Relaxed structures from a DFT study of Si on O's site in BeO (P63mc)

They can include metastable forms and reference structures, such as a clean host or a free molecule. Learned potentials proposed many of the starting structures, and made any amorphous part.

A periodic cell (Be52O51Si, charge -2), relaxed in r2SCAN:
104
Lattice="6.7271 6.991 0 -2.6908 9.3213 0 4.0363 2.3303 8.741" pbc="T T T"
Be 1.319 3.877 0.011
Be 0.005 6.217 0.005
Be 5.363 6.23 0.013
Be 1.353 8.541 0.006
Be 4.05 8.531 0.012
Be -1.342 8.568 0.013
Be -0.015 10.852 0.015
Be 2.712 10.869 0.021
Be 5.407 10.876 0.014
Be 1.33 13.194 0.02
Be 4.033 13.226 0.021
Si 6.732 8.546 1.585
O 4.011 3.838 1.664
O 1.405 4.015 1.657
O 5.272 6.101 1.657
O 0.017 6.215 1.664
O 2.685 6.235 1.661
O -1.26 8.428 1.655
O 1.333 8.53 1.663
O 3.897 8.536 1.657
O 0.157 10.832 1.655
O 2.742 10.875 1.661
O 5.339 11.033 1.654
O 4.012 13.249 1.661
Be 2.637 3.053 2.183
Be 3.983 5.371 2.188
Be 1.37 5.485 2.193
Be 0.028 7.726 2.204
Be 2.643 7.768 2.197
Be 1.431 10.084 2.192
Be 4.11 10.08 2.185
Be 2.692 12.428 2.18
Be 5.352 12.509 2.195
Be 4.019 14.831 2.183
Be 5.144 7.633 2.278
Be -1.106 9.956 2.284
Be 6.726 10.377 2.281
Be 6.728 8.546 3.658
O 2.677 3.085 3.848
O 4.009 5.407 3.85
O 1.387 10.085 3.845
O 4.061 10.097 3.849
O 2.695 12.426 3.836
O 4.032 14.778 3.843
O 1.352 5.463 3.85
O 0.014 7.747 3.868
O 5.26 7.704 3.924
O 8.191 7.689 3.929
O 2.666 7.773 3.857
O 6.722 10.238 3.927
O 5.372 12.468 3.852
Be 1.343 3.902 4.399
Be 4.021 3.866 4.355
Be 2.682 6.227 4.372
Be 5.375 6.208 4.397
Be 1.342 8.543 4.393
Be 4.025 8.547 4.415
Be 0.02 10.853 4.4
Be 2.714 10.86 4.358
Be 5.379 10.898 4.415
Be 4.038 13.232 4.36
Be 6.732 13.205 4.393
Be 5.387 15.521 4.422
O 4.038 3.879 5.995
O 2.677 6.237 6.002
O 5.401 6.209 6.017
O 1.338 8.548 6.043
O 9.434 8.526 6.02
O 2.697 10.853 5.992
O 8.072 10.9 6.019
O 4.056 13.216 5.994
O 6.734 13.205 6.043
O 6.733 8.55 6.143
O 4.022 8.554 6.052
O 5.364 10.891 6.051
O 5.382 15.51 6.062
Be 2.653 3.082 6.495
Be 4.039 5.481 6.488
Be 5.42 7.791 6.548
Be 6.726 10.065 6.55
Be 2.73 12.406 6.479
Be 2.69 7.779 6.577
Be 8.037 7.78 6.553
Be 1.346 10.106 6.569
Be 4.039 10.098 6.576
Be 5.387 12.43 6.575
Be 8.082 12.427 6.572
Be 4.031 14.754 6.574
Be 6.725 14.759 6.585
O 4.029 5.525 8.058
O 9.337 10.05 8.066
O 2.771 12.38 8.051
O 6.714 5.42 8.222
O 8.066 7.739 8.227
O 2.681 7.793 8.212
O 5.37 7.771 8.22
O 4.045 10.094 8.21
O 6.717 10.109 8.22
O 5.407 12.429 8.212
O 8.091 12.431 8.218
O 6.731 14.756 8.228
O 8.072 17.104 8.217
Be 4.035 3.881 8.401
Be 6.721 8.545 8.724

A periodic cell (Be52O51Si, atomic moments summing to 1.3 μB), relaxed in r2SCAN:
104
Lattice="6.7271 6.991 0 -2.6908 9.3213 0 4.0363 2.3303 8.741" pbc="T T T"
Be 2.708 10.873 0.005
Be 1.337 13.194 -0.001
Be 4.033 13.218 0.004
Si 6.73 8.545 1.568
O 1.364 3.943 1.662
O 4.021 3.858 1.653
O 0.009 6.208 1.651
O 2.69 6.223 1.652
O 5.323 6.168 1.661
O -1.297 8.488 1.657
O 1.337 8.537 1.651
O 3.964 8.534 1.657
O 0.078 10.846 1.657
O 2.722 10.876 1.655
O 5.363 10.957 1.66
O 4.021 13.232 1.654
Be 2.677 3.087 2.19
Be 4.002 5.388 2.184
Be 1.366 5.472 2.186
Be 0.025 7.723 2.19
Be 2.646 7.769 2.187
Be 1.413 10.091 2.183
Be 4.062 10.097 2.195
Be 2.692 12.429 2.18
Be 5.356 12.486 2.186
Be 4.024 14.78 2.19
Be -1.051 9.923 2.341
Be 5.104 7.625 2.365
Be 6.712 10.41 2.374
O 2.682 3.095 3.843
O 4.022 5.42 3.838
O 1.35 5.454 3.835
O 0.006 7.756 3.846
O 2.674 7.774 3.841
O 1.364 10.089 3.83
O 4.051 10.095 3.845
O 2.693 12.426 3.831
O 5.377 12.451 3.838
O 4.034 14.772 3.836
O 5.294 7.723 3.943
O 8.142 7.719 3.919
O 6.722 10.199 3.951
Be 6.718 8.552 4.287
Be 1.361 3.916 4.408
Be 4.032 3.873 4.357
Be 2.683 6.225 4.367
Be 5.375 6.186 4.405
Be 1.34 8.543 4.384
Be 4.002 8.554 4.424
Be 0.03 10.868 4.4
Be 2.701 10.864 4.356
Be 5.358 10.909 4.425
Be 4.04 13.22 4.356
Be 6.731 13.205 4.385
Be 5.387 15.504 4.42
O 4.041 3.881 6.003
O 2.68 6.233 5.997
O 5.4 6.207 6.019
O 1.339 8.546 6.03
O 6.731 8.548 6.006
O 9.428 8.529 6.014
O 4.024 8.55 6.049
O 2.694 10.85 5.985
O 5.364 10.887 6.05
O 8.073 10.895 6.021
O 4.06 13.213 5.986
O 6.734 13.205 6.031
O 5.382 15.517 6.048
Be 2.661 3.087 6.495
Be 4.034 5.478 6.49
Be 5.392 7.772 6.546
Be 8.065 7.764 6.548
Be 6.725 10.095 6.547
Be 2.739 12.4 6.464
Be 2.684 7.774 6.569
Be 1.349 10.099 6.559
Be 4.032 10.097 6.572
Be 5.39 12.435 6.567
Be 8.081 12.435 6.564
Be 4.036 14.747 6.566
Be 6.73 14.755 6.573
O 2.783 12.373 8.049
O 4.034 5.511 8.08
O 9.357 10.056 8.084
O 6.719 5.42 8.216
O 2.683 7.781 8.21
O 5.387 7.771 8.201
O 8.063 7.752 8.204
O 4.042 10.088 8.21
O 6.722 10.094 8.2
O 5.406 12.428 8.21
O 8.088 12.427 8.214
O 6.731 14.757 8.218
O 8.073 17.1 8.212
Be 4.071 3.862 8.34
Be 5.367 6.211 8.725
Be 4.04 8.542 8.732
Be 6.727 8.543 8.729
Be 9.404 8.554 8.726
Be 2.702 10.883 8.722
Be 5.386 10.87 8.731
Be 8.079 10.862 8.721
Be 4.038 13.183 8.722
Be 9.434 13.212 8.729

A periodic cell (Be52O51Si, charge +2), relaxed in r2SCAN:
104
Lattice="6.7271 6.991 0 -2.6908 9.3213 0 4.0363 2.3303 8.741" pbc="T T T"
Be 0 6.189 0.013
Be 2.699 6.194 0.008
Be 5.389 6.204 0.011
Be 1.355 8.518 0.003
Be 4.023 8.539 0.006
Be 2.687 10.873 0.018
Be 1.356 13.197 0.013
Be 4.02 13.218 0.005
Be 5.289 10.919 0.06
Si 0.222 2.025 1.252
O -1.299 8.492 1.63
O 1.237 3.685 1.679
O 4.013 3.897 1.674
O 0.004 6.193 1.667
O 2.669 6.173 1.669
O 5.373 6.295 1.667
O 1.353 8.517 1.655
O 3.969 8.555 1.655
O 0.158 10.846 1.659
O 2.698 10.892 1.666
O 5.223 11.077 1.686
O 3.983 13.29 1.657
Be -1.117 9.975 2.146
Be 2.74 3.045 2.227
Be 4.032 5.438 2.197
Be 1.327 5.48 2.226
Be 0.025 7.742 2.195
Be 2.656 7.752 2.198
Be 1.425 10.063 2.203
Be 3.996 10.125 2.211
Be 2.685 12.445 2.191
Be 5.304 12.568 2.212
Be 4.027 14.821 2.187
Be 5.219 7.803 2.265
Be 6.414 10.481 2.483
O 1.342 5.429 3.839
O 0.002 7.764 3.844
O 2.692 7.755 3.848
O 8.073 7.78 3.79
O 1.354 10.078 3.845
O 4.036 14.788 3.835
O 2.692 3.102 3.868
O 4.039 5.429 3.875
O 5.368 7.781 3.851
O 4.036 10.098 3.852
O 2.686 12.433 3.86
O 5.372 12.455 3.857
O 6.683 10.167 3.966
Be 4.041 3.866 4.327
Be 1.343 3.899 4.408
Be 2.677 6.222 4.365
Be 5.401 6.226 4.361
Be 1.344 8.532 4.386
Be 4.021 8.553 4.402
Be 6.724 8.555 4.368
Be 0.004 10.846 4.36
Be 2.685 10.849 4.36
Be 4.045 13.238 4.358
Be 6.719 13.217 4.396
Be 5.387 15.54 4.369
Be 5.316 10.916 4.473
O 2.694 6.202 6.038
O 5.388 6.201 6.036
O 1.348 8.529 6.033
O 4.041 8.521 6.039
O 6.726 8.529 6.027
O 9.404 8.513 6.004
O 2.699 10.822 5.987
O 8.058 10.874 6.037
O 4.079 13.214 5.991
O 6.744 13.199 6.036
O 5.383 15.529 6.023
O 4.041 3.868 6.14
O 5.361 10.875 6.074
Be 4.038 5.478 6.337
Be 2.858 12.324 6.443
Be 9.298 10.015 6.495
Be 8.062 7.74 6.568
Be 2.688 7.772 6.572
Be 5.387 7.765 6.564
Be 1.343 10.074 6.551
Be 4.039 10.06 6.579
Be 6.706 10.081 6.572
Be 5.415 12.427 6.577
Be 8.065 12.425 6.582
Be 4.063 14.745 6.555
Be 6.732 14.754 6.568
Be 4.09 3.726 7.821
O 2.795 12.334 8.047
O 6.732 5.41 8.217
O 5.379 7.715 8.231
O 2.691 7.751 8.216
O 8.078 7.753 8.225
O 4.053 10.05 8.214
O 6.736 10.069 8.217
O 9.418 10.064 8.164
O 5.409 12.41 8.213
O 8.079 12.417 8.227
O 6.726 14.752 8.222
O 8.073 17.088 8.202
O 4.035 5.285 8.401
Be 5.439 6.205 8.722
Be 2.714 10.828 8.72
Be 4.083 13.168 8.733

A periodic cell (Be52O51Si, charge +4), relaxed in r2SCAN:
104
Lattice="6.7271 6.991 0 -2.6908 9.3213 0 4.0363 2.3303 8.741" pbc="T T T"
Be 1.401 3.908 0.025
Be 0.02 6.206 0.033
Be 2.703 6.201 0.032
Be 5.386 6.154 0.024
Be -1.311 8.45 0.043
Be 1.35 8.529 0.033
Be 0.096 10.888 0.048
Be 2.688 10.884 0.029
Be 1.364 13.202 0.032
Be 4.04 13.199 0.033
Be 3.958 8.526 0.114
Be 5.361 10.952 0.117
Si 0.102 1.492 0.464
O 1.356 3.872 1.7
O 4.034 3.875 1.73
O 0.009 6.203 1.682
O 2.709 6.207 1.701
O 5.38 6.21 1.696
O -1.327 8.525 1.678
O 1.356 8.534 1.678
O 4.036 8.545 1.712
O 0.026 10.869 1.705
O 2.725 10.861 1.665
O 5.384 10.88 1.717
O 4.042 13.207 1.678
Be 2.697 3.09 2.207
Be 4.03 5.422 2.19
Be 1.352 5.469 2.201
Be 0.035 7.741 2.224
Be 2.662 7.764 2.233
Be 1.409 10.07 2.214
Be 2.724 12.41 2.2
Be 5.374 12.47 2.24
Be 4.058 14.736 2.22
Be 5.214 7.669 2.294
Be -1.176 9.98 2.281
Be 4.037 10.104 2.266
Be 6.729 10.314 2.309
O 8.072 7.747 3.836
O 5.41 7.788 3.839
O 1.334 5.447 3.855
O 0.015 7.769 3.866
O 2.703 7.761 3.872
O 1.375 10.073 3.853
O 4.043 10.095 3.891
O 6.734 10.108 3.861
O 2.705 12.413 3.865
O 5.379 12.427 3.876
O 4.067 14.744 3.854
O 2.694 3.089 3.989
O 4.06 5.445 3.986
Be 4.097 3.852 4.238
Be 2.619 6.255 4.342
Be 0.024 10.729 4.349
Be 1.286 3.941 4.358
Be 5.525 6.272 4.353
Be 1.361 8.529 4.417
Be 4.036 8.559 4.426
Be 6.747 8.556 4.4
Be 2.705 10.857 4.417
Be 5.359 10.886 4.433
Be 4.049 13.197 4.41
Be 6.693 13.227 4.389
Be 5.401 15.499 4.418
Be 2.665 2.998 5.811
Be 4.115 5.519 5.81
O 5.444 6.245 5.999
O 6.749 8.557 6.04
O 6.695 13.223 6.04
O 6.737 17.798 5.997
O 3.974 3.92 6.105
O 2.693 6.172 6.054
O 1.367 8.526 6.064
O 4.047 8.533 6.057
O 2.687 10.89 6.071
O 5.4 10.873 6.065
O 8.112 10.898 6.053
O 4.009 13.202 6.071
O 5.387 15.53 6.057
Be 7.969 12.495 6.508
Be 2.711 7.781 6.609
Be 5.399 7.785 6.585
Be 8.068 7.752 6.584
Be 1.366 10.076 6.589
Be 4.051 10.091 6.589
Be 6.723 10.081 6.607
Be 2.705 12.415 6.58
Be 5.367 12.421 6.587
Be 4.059 14.753 6.59
Be 6.728 14.777 6.591
Be 2.926 4.525 7.345
O 5.394 7.743 8.237
O 8.093 7.77 8.242
O 4.052 10.084 8.236
O 6.751 10.086 8.249
O 5.407 12.419 8.241
O 8.173 12.371 8.18
O 6.74 14.745 8.247
O 8.079 17.093 8.242
O 6.733 5.428 8.254
O 2.708 7.751 8.251
O 2.689 12.433 8.297
O 3.997 5.314 8.377
O 9.504 10.194 8.369

A periodic cell (Be52O51Si, charge -1, atomic moments summing to 0.7 μB), relaxed in r2SCAN:
104
Lattice="6.7271 6.991 0 -2.6908 9.3213 0 4.0363 2.3303 8.741" pbc="T T T"
Be 0.007 6.212 0
Be -1.333 8.556 0.002
Be -0.005 10.853 0
Be 2.705 10.873 0.014
Be 5.395 10.886 0.002
Be 1.334 13.197 0.009
Be 4.032 13.224 0.013
Si 6.751 8.556 1.595
O 1.36 3.944 1.659
O 4.014 3.854 1.661
O 0.019 6.198 1.66
O 2.686 6.22 1.659
O 5.309 6.164 1.659
O -1.261 8.411 1.656
O 1.337 8.533 1.659
O 3.933 8.538 1.657
O 0.097 10.838 1.658
O 2.716 10.878 1.659
O 5.309 11.033 1.653
O 4.002 13.251 1.659
Be 2.661 3.068 2.19
Be 3.997 5.385 2.186
Be 1.365 5.456 2.19
Be 0.039 7.709 2.203
Be 2.639 7.766 2.192
Be 1.405 10.089 2.191
Be 4.069 10.104 2.189
Be 2.686 12.431 2.183
Be 5.342 12.516 2.194
Be 4.03 14.803 2.188
Be 5.087 7.634 2.326
Be -1.112 9.89 2.305
Be 6.638 10.402 2.308
O 2.68 3.089 3.846
O 4.023 5.418 3.843
O 1.356 5.453 3.843
O 2.678 7.773 3.848
Be 6.745 8.55 3.788
O 1.381 10.088 3.841
O 4.056 10.1 3.846
O 2.694 12.428 3.836
O 5.373 12.464 3.849
O 4.038 14.778 3.841
O 0.019 7.744 3.863
O 5.282 7.718 3.909
O 8.19 7.69 3.933
O 6.72 10.23 3.925
Be 1.351 3.906 4.403
Be 4.028 3.871 4.359
Be 2.685 6.225 4.369
Be 5.384 6.201 4.401
Be 1.345 8.542 4.391
Be 4.02 8.557 4.422
Be 0.03 10.857 4.405
Be 2.708 10.864 4.361
Be 5.369 10.905 4.425
Be 4.039 13.228 4.363
Be 6.735 13.201 4.392
Be 5.397 15.51 4.43
O 4.041 3.883 6.002
O 2.68 6.236 5.999
O 5.404 6.213 6.013
O 1.341 8.549 6.038
O 9.436 8.533 6.024
O 4.028 8.552 6.046
O 2.698 10.854 5.992
O 8.076 10.896 6.022
O 4.058 13.216 5.994
O 6.737 13.204 6.04
O 6.736 8.55 6.107
O 5.366 10.89 6.051
O 5.386 15.511 6.061
Be 2.66 3.087 6.502
Be 4.04 5.485 6.488
Be 5.422 7.79 6.544
Be 8.044 7.779 6.546
Be 6.728 10.067 6.544
Be 2.735 12.405 6.478
Be 2.691 7.779 6.571
Be 1.349 10.104 6.565
Be 4.04 10.097 6.574
Be 5.39 12.431 6.572
Be 8.083 12.43 6.567
Be 4.036 14.754 6.571
Be 6.73 14.758 6.58
O 4.033 5.521 8.068
O 9.357 10.062 8.091
O 2.771 12.383 8.059
O 6.717 5.422 8.219
O 8.072 7.747 8.224
O 2.682 7.791 8.209
O 5.379 7.769 8.218
O 4.047 10.09 8.209
O 6.722 10.106 8.218
O 5.403 12.429 8.213
O 8.087 12.432 8.216
O 6.731 14.757 8.224
O 8.074 17.104 8.215
Be 4.048 3.888 8.381
Be 5.361 6.213 8.734
Be 6.726 8.544 8.723
Be 9.404 8.556 8.733
Be 5.388 10.87 8.739
Be 8.078 10.867 8.733

A periodic cell (Be52O51Si, charge +1, atomic moments summing to 0.7 μB), relaxed in r2SCAN:
104
Lattice="6.7271 6.991 0 -2.6908 9.3213 0 4.0363 2.3303 8.741" pbc="T T T"
Be 0.007 6.195 0.017
Be 2.687 6.201 0.007
Be 5.369 6.191 0.004
Be 1.347 8.525 0.002
Be 4.002 8.535 0.003
Be 2.7 10.874 0.019
Be 1.348 13.195 0.014
Be 4.03 13.211 0.01
Be 1.388 3.88 0.053
Be 5.34 10.892 0.061
Si 6.739 8.708 1.371
O -1.295 8.474 1.639
O 0.138 10.871 1.646
O 1.367 3.943 1.698
O 4.03 3.888 1.669
O 0.009 6.212 1.669
O 2.687 6.221 1.666
O 5.331 6.221 1.661
O 1.325 8.538 1.657
O 3.895 8.557 1.652
O 2.715 10.898 1.665
O 5.305 11.03 1.687
O 4.003 13.264 1.659
Be -1.095 9.984 2.149
Be 2.702 3.095 2.205
Be 4.011 5.417 2.198
Be 1.362 5.48 2.21
Be 0.018 7.738 2.197
Be 2.622 7.766 2.199
Be 1.417 10.09 2.188
Be 4.035 10.12 2.203
Be 2.689 12.444 2.192
Be 5.338 12.532 2.204
Be 4.023 14.805 2.185
Be 5.103 7.729 2.252
Be 6.638 10.44 2.368
O -0.001 7.77 3.849
O 8.079 7.77 3.793
O 1.352 10.085 3.835
O 4.044 10.098 3.847
O 4.028 14.784 3.836
O 2.694 3.11 3.87
O 4.028 5.425 3.873
O 1.35 5.456 3.859
O 2.679 7.763 3.856
O 5.346 7.764 3.851
O 6.713 10.171 3.922
O 2.687 12.435 3.865
O 5.378 12.458 3.85
Be 6.719 8.562 4.34
Be 1.348 3.914 4.401
Be 4.038 3.874 4.358
Be 2.684 6.224 4.388
Be 5.383 6.214 4.379
Be 1.339 8.541 4.388
Be 4.017 8.554 4.399
Be 0.003 10.859 4.354
Be 2.691 10.852 4.351
Be 5.349 10.908 4.422
Be 4.049 13.235 4.357
Be 6.727 13.218 4.395
Be 5.379 15.539 4.37
O 5.381 6.197 6.045
O 1.346 8.533 6.035
O 4.037 8.528 6.036
O 6.724 8.533 6.012
O 9.406 8.512 5.996
O 2.699 10.827 5.983
O 5.363 10.879 6.047
O 8.057 10.881 6.029
O 4.077 13.215 5.99
O 6.744 13.205 6.04
O 5.378 15.528 6.023
O 4.046 3.864 6.147
O 2.701 6.206 6.055
Be 2.84 12.337 6.445
Be 4.039 5.484 6.49
Be 9.308 10.023 6.486
Be 1.344 10.078 6.55
Be 8.058 7.744 6.557
Be 2.689 7.773 6.579
Be 5.386 7.765 6.564
Be 4.042 10.069 6.57
Be 6.703 10.086 6.555
Be 5.412 12.428 6.57
Be 8.07 12.427 6.583
Be 4.053 14.749 6.566
Be 6.728 14.756 6.571
Be 4.095 3.726 7.903
O 2.811 12.335 8.048
O 9.38 10.047 8.127
O 6.725 5.416 8.221
O 5.378 7.731 8.215
O 8.062 7.749 8.21
O 2.695 7.752 8.22
O 4.051 10.057 8.206
O 6.718 10.074 8.198
O 5.417 12.413 8.209
O 8.087 12.417 8.229
O 6.729 14.755 8.221
O 8.071 17.091 8.203
O 4.042 5.311 8.352
Be 2.715 10.835 8.729
Be 4.079 13.182 8.732

A periodic cell (Be52O51Si, charge +3, atomic moments summing to 0.5 μB), relaxed in r2SCAN:
104
Lattice="6.7271 6.991 0 -2.6908 9.3213 0 4.0363 2.3303 8.741" pbc="T T T"
Be 1.389 3.886 0.045
Be 0.013 6.204 0.035
Be 2.692 6.196 0.026
Be 5.38 6.173 0.01
Be -1.325 8.469 0.043
Be 1.344 8.527 0.034
Be 2.69 10.875 0.03
Be 1.359 13.2 0.029
Be 4.039 13.197 0.035
Be 3.966 8.507 0.09
Be 0.065 10.879 0.067
Be 5.359 10.938 0.125
Si 0.102 1.482 0.655
O 1.388 3.919 1.714
O 4.046 3.882 1.721
O 0.005 6.216 1.684
O 2.704 6.211 1.694
O 5.358 6.179 1.686
O 1.35 8.533 1.679
O 3.981 8.544 1.695
O -1.334 8.558 1.682
O 0.129 10.879 1.72
O 2.749 10.868 1.665
O 5.402 10.879 1.726
O 4.05 13.209 1.68
Be 2.718 3.096 2.199
Be 4.032 5.429 2.177
Be 1.354 5.48 2.204
Be 5.279 7.723 2.189
Be 0.022 7.762 2.222
Be 2.665 7.765 2.223
Be 1.437 10.072 2.219
Be 2.73 12.415 2.198
Be 5.381 12.466 2.243
Be 4.049 14.754 2.209
Be -1.155 10.073 2.254
Be 4.05 10.09 2.252
Be 6.776 10.277 2.295
O 5.408 7.79 3.81
O 8.088 7.759 3.834
O 1.33 5.453 3.857
O 0.013 7.771 3.869
O 2.698 7.761 3.869
O 1.388 10.072 3.865
O 4.046 10.094 3.885
O 6.74 10.109 3.857
O 2.704 12.418 3.869
O 5.378 12.433 3.882
O 4.063 14.75 3.851
O 2.7 3.093 3.978
O 4.052 5.442 3.987
Be 4.087 3.847 4.246
Be 2.614 6.259 4.341
Be 5.513 6.284 4.327
Be 0.033 10.749 4.348
Be 1.293 3.936 4.356
Be 1.362 8.531 4.417
Be 4.045 8.551 4.403
Be 6.744 8.552 4.377
Be 2.712 10.858 4.418
Be 5.364 10.883 4.421
Be 4.045 13.203 4.413
Be 6.696 13.227 4.396
Be 5.4 15.513 4.404
Be 4.101 5.521 5.8
Be 2.643 3 5.9
O 2.692 6.184 6.044
O 5.433 6.242 5.989
O 4.044 8.531 6.049
O 6.74 8.547 6.031
O 8.079 10.889 6.025
O 6.703 13.213 6.047
O 6.733 17.795 5.995
O 3.972 3.926 6.113
O 1.363 8.525 6.066
O 2.682 10.89 6.072
O 5.387 10.872 6.058
O 4.001 13.199 6.077
O 5.382 15.523 6.051
Be 7.989 12.471 6.52
Be 8.061 7.745 6.578
Be 2.708 7.776 6.607
Be 5.39 7.777 6.581
Be 1.362 10.074 6.593
Be 4.043 10.09 6.587
Be 6.711 10.076 6.593
Be 2.696 12.413 6.617
Be 5.364 12.419 6.591
Be 4.049 14.75 6.592
Be 6.726 14.768 6.591
Be 3.04 4.473 7.435
O 5.382 7.732 8.234
O 8.08 7.764 8.231
O 4.042 10.082 8.235
O 6.732 10.079 8.234
O 5.398 12.416 8.24
O 8.164 12.372 8.182
O 6.736 14.742 8.246
O 8.073 17.082 8.24
O 6.726 5.423 8.253
O 2.705 7.744 8.251
O 9.466 10.162 8.293
O 2.659 12.411 8.313
O 3.982 5.299 8.436

A periodic cell (Be52O51Si, charge +6), relaxed in r2SCAN:
104
Lattice="6.7271 6.991 0 -2.6908 9.3213 0 4.0363 2.3303 8.741" pbc="T T T"
O 1.392 3.872 1.604
O 0.031 6.187 1.614
O 2.724 6.206 1.601
O 5.391 6.182 1.602
O -1.343 8.527 1.63
O 1.346 8.543 1.62
O 4.047 8.54 1.622
O 0.046 10.863 1.618
O 2.752 10.856 1.639
O 5.402 10.873 1.618
O 1.366 13.17 1.62
O 4.044 13.211 1.613
Be 4.022 5.353 2.138
Be 1.404 5.471 2.136
Be 0.045 7.7 2.145
Be 2.631 7.741 2.112
Be 1.45 10.091 2.149
Be 4.071 10.094 2.107
Be 6.767 10.52 2.148
Be 2.72 12.416 2.149
Be 5.369 12.5 2.11
Be 2.742 3.091 2.151
Be 5.03 7.526 2.153
Be -0.917 9.859 2.18
Be 4.04 14.729 2.153
O 8.128 7.742 3.737
O 5.421 7.75 3.7
O 6.765 10.069 3.7
O 2.728 3.09 3.819
O 1.367 5.415 3.788
O 4.053 5.418 3.801
O 2.662 7.726 3.766
O 0.016 7.757 3.794
O 1.394 10.083 3.809
O 2.725 12.405 3.822
O 5.409 12.473 3.769
O 4.05 14.747 3.809
O 4.145 10.04 3.905
Si 6.795 8.503 4.192
Be 4.081 3.866 4.339
Be 2.698 6.187 4.336
Be 3.853 8.494 4.256
Be 5.349 11.057 4.25
Be 4.04 13.198 4.342
Be 6.775 13.209 4.342
Be 1.504 3.955 4.369
Be 5.39 6.045 4.37
Be 1.329 8.531 4.351
Be 0.165 10.917 4.377
Be 2.693 10.889 4.364
Be 5.412 15.359 4.386
Be 5.149 9.459 5.502
O 6.552 8.643 5.813
O 4.041 3.878 6.035
O 2.703 6.226 5.976
O 5.388 6.19 5.972
O 1.354 8.541 5.988
O 9.404 8.527 5.976
O 4.052 8.557 5.972
O 2.665 10.891 6.004
O 5.386 10.857 5.976
O 8.097 10.88 5.971
O 4.057 13.197 5.986
O 6.743 13.19 5.981
O 5.388 15.528 5.979
Be 2.683 3.08 6.509
Be 4.017 5.451 6.494
Be 1.346 10.075 6.548
Be 2.725 12.443 6.502
Be 8.094 12.46 6.537
Be 6.762 14.722 6.546
Be 5.308 7.594 6.63
Be 8.288 7.62 6.621
Be 2.62 7.733 6.559
Be 6.836 10.266 6.637
Be 5.4 12.515 6.563
Be 4.057 14.732 6.551
Be 3.825 10.222 6.74
Be 4.049 3.88 8.216
O 4.052 5.432 8.174
O 6.744 5.422 8.171
O 2.708 7.764 8.167
O 5.4 7.753 8.164
O 8.085 7.754 8.155
O 4.025 10.104 8.233
O 6.747 10.095 8.172
O 9.43 10.09 8.177
O 2.7 12.426 8.189
O 5.4 12.419 8.172
O 8.095 12.42 8.172
O 6.742 14.745 8.171
O 8.078 17.085 8.172
Be 5.422 6.182 8.697
Be 4.041 8.525 8.724
Be 6.752 8.528 8.7
Be 9.438 8.524 8.694
Be 2.655 10.877 8.74
Be 5.39 10.89 8.729
Be 8.098 10.891 8.696
Be 4.064 13.205 8.692
Be 6.753 13.204 8.709
Be 9.424 13.205 8.674
Be 5.402 15.497 8.719
Be 8.073 15.527 8.707

A periodic cell (Be52O51Si, charge +5, atomic moments summing to 0.4 μB), relaxed in r2SCAN:
104
Lattice="6.7271 6.991 0 -2.6908 9.3213 0 4.0363 2.3303 8.741" pbc="T T T"
Be -1.375 8.541 0.005
O 1.378 3.867 1.608
O 0.028 6.199 1.614
O 2.714 6.199 1.599
O 5.394 6.195 1.606
O -1.342 8.536 1.633
O 1.357 8.539 1.619
O 4.054 8.537 1.623
O 0.034 10.862 1.621
O 2.738 10.856 1.639
O 5.404 10.869 1.622
O 1.367 13.182 1.621
O 4.049 13.206 1.616
Be 2.735 3.094 2.147
Be 4.031 5.386 2.141
Be 1.38 5.451 2.14
Be 5.218 7.636 2.091
Be 0.037 7.732 2.148
Be 2.655 7.733 2.113
Be -1.114 9.973 2.122
Be 4.065 10.092 2.102
Be 6.76 10.301 2.089
Be 5.388 12.481 2.114
Be 1.416 10.084 2.153
Be 2.717 12.417 2.15
Be 4.042 14.733 2.151
O 2.717 3.086 3.816
O 1.365 5.422 3.795
O 4.046 5.414 3.804
O 2.659 7.727 3.771
O 5.363 7.729 3.75
O 8.159 7.722 3.785
O 0.018 7.756 3.801
O 1.396 10.083 3.814
O 6.756 10.129 3.751
O 2.722 12.406 3.82
O 5.404 12.479 3.775
O 4.046 14.756 3.811
O 4.14 10.044 3.893
Si 6.781 8.51 4.077
Be 3.872 8.481 4.232
Be 5.366 11.05 4.231
Be 4.072 3.865 4.335
Be 2.695 6.187 4.334
Be 1.333 8.531 4.348
Be 4.039 13.203 4.34
Be 6.772 13.213 4.34
Be 1.482 3.953 4.365
Be 5.378 6.063 4.367
Be 0.148 10.903 4.374
Be 2.695 10.886 4.361
Be 5.417 15.386 4.38
Be 5.188 9.436 5.496
O 6.574 8.629 5.766
O 4.044 3.876 6.017
O 2.708 6.225 5.983
O 5.388 6.18 5.981
O 1.356 8.54 5.992
O 9.414 8.531 5.986
O 4.061 8.563 5.977
O 5.386 10.847 5.98
O 2.669 10.89 6.007
O 8.107 10.884 5.981
O 4.057 13.193 5.989
O 6.743 13.189 5.986
O 5.391 15.524 5.987
Be 2.701 3.087 6.513
Be 4.02 5.434 6.502
Be 1.346 10.077 6.549
Be 2.715 12.444 6.507
Be 8.096 12.459 6.539
Be 6.758 14.727 6.548
Be 5.324 7.594 6.617
Be 8.257 7.642 6.598
Be 2.629 7.735 6.558
Be 6.846 10.245 6.622
Be 5.4 12.504 6.56
Be 4.06 14.729 6.55
Be 3.843 10.212 6.724
O 8.084 7.757 8.149
O 4.052 5.428 8.181
O 6.746 5.422 8.174
O 2.711 7.762 8.17
O 5.402 7.752 8.159
O 4.027 10.104 8.228
O 6.75 10.091 8.166
O 9.435 10.091 8.184
O 2.7 12.425 8.192
O 5.399 12.417 8.172
O 8.093 12.421 8.176
O 6.743 14.745 8.176
O 8.08 17.082 8.177
Be 4.052 3.879 8.338
Be 5.423 6.185 8.707
Be 4.044 8.528 8.73
Be 6.75 8.527 8.706
Be 9.437 8.522 8.701
Be 5.393 10.886 8.734
Be 8.095 10.889 8.705
Be 4.066 13.204 8.703
Be 6.749 13.202 8.715
Be 9.422 13.206 8.688
Be 5.402 15.503 8.721
Be 8.076 15.526 8.713
